Relaxed structures: Ge2Si

In Ge2Si, every Ge atom was replaced by C, Sn or Pb. Each began in the structure of Ge2Si, and the atoms and the lattice relaxed within its symmetry.

C2Si (P3m1), unstable to distortion according to a learned potential, relaxed in PBE (VASP):
{"group": "P3m1", "cell": {"a": 2.718, "c": 16.876}, "sites": [["C", "1a", 0, 0, 0.5694], ["C", "1a", 0, 0, 0.8542], ["C", "1a", 0, 0, 0.9459], ["C", "1c", "2/3", "1/3", 0.0677], ["C", "1c", "2/3", "1/3", 0.5409], ["C", "1c", "2/3", "1/3", 0.7315], ["C", "1c", "2/3", "1/3", 0.8222], ["C", "1c", "2/3", "1/3", 0.9782], ["Si", "1a", 0, 0, 0.1218], ["Si", "1a", 0, 0, 0.263], ["Si", "1a", 0, 0, 0.6833], ["Si", "1c", "2/3", "1/3", 0.4219]]}

Sn2Si (P3m1), relaxed in PBE (VASP):
{"group": "P3m1", "cell": {"a": 4.4, "c": 21.949}, "sites": [["Si", "1a", 0, 0, 0.2064], ["Si", "1a", 0, 0, 0.3155], ["Si", "1a", 0, 0, 0.6347], ["Si", "1c", "2/3", "1/3", 0.3417], ["Sn", "1a", 0, 0, 0.515], ["Sn", "1a", 0, 0, 0.8558], ["Sn", "1a", 0, 0, 0.9856], ["Sn", "1c", "2/3", "1/3", 0.0382], ["Sn", "1c", "2/3", "1/3", 0.1693], ["Sn", "1c", "2/3", "1/3", 0.4617], ["Sn", "1c", "2/3", "1/3", 0.6725], ["Sn", "1c", "2/3", "1/3", 0.8034]]}
